Monoclinic Na2LiCo3O6 from first principles

The starting structure is that of NaCoO2 (R-3m), with 1/3 of the Na replaced by Li in one ordered arrangement.

How was it computed?
The geometry is from PBE (VASP, 520 eV cutoff) under symmetry constraints. Values from the machine-learned potential PET-OMAD-S follow a separate relaxation.

Computing times, on virtual CPUs of a shared server
Method | k-points | One run
PBE (VASP) | 8×4×8 | 4.3 min on 1 CPU
PET-OMAD-S | n/a | under 1 s on 1 CPU
One run is the wall time to compute the 12-atom cell from scratch, at fixed geometry with those k-points, plus any analysis of its bands, orbitals and charges, which differs between methods.

The properties listed below are for a state with no moment on Co. In PBE, the conduction edge lies off the points of symmetry and was only roughly located, which at times puts the electron mass 10% or more off.

What does the calculation predict?
Property | PBE | PET-OMAD-S
Band gap (eV) | 0.85 | n/a
Formation energy (eV/atom) | −1.371 | n/a
Volume per atom (Å³) | 9.24 | 8.88
Bulk modulus (GPa) | 141 | 142
Harmonic-mean electron mass (m_e) | 2.045 | n/a
Shear modulus (GPa) | 85 | 95
Debye temperature from elasticity (K) | 659 | 689
Highest TO phonon at Γ (cm⁻¹) | 579 | 599

In PBE the gap is indirect; the valence edge is mainly Co d and O p; the conduction edge is mainly Co d. In Quantum ESPRESSO, PBE gives a band gap of 0.93 eV.

What is known of its stability?
At 0 K, PBE finds no imaginary vibration at the zone centre.

Where are the atoms?
Monoclinic, C2/m (No. 12), with a = 13.136 Å, b = 2.906 Å, c = 6.066 Å, β = 106.7°
Li 2a (0, 0, 0)
O 4i (0.1533, 0, 0.617), 4i (0.4872, 0, 0.273), 4i (0.1769, 0, 0.050)
Na 4i (0.6656, 0, 0.331)
Co 4i (0.3338, 0, 0.165), 2c (0, 0, 1/2)

Na has 6 O at 2.27 to 2.31 Å; Li has 6 O at 2.25 to 2.26 Å; Co has 6 O at 1.93 to 1.98 Å.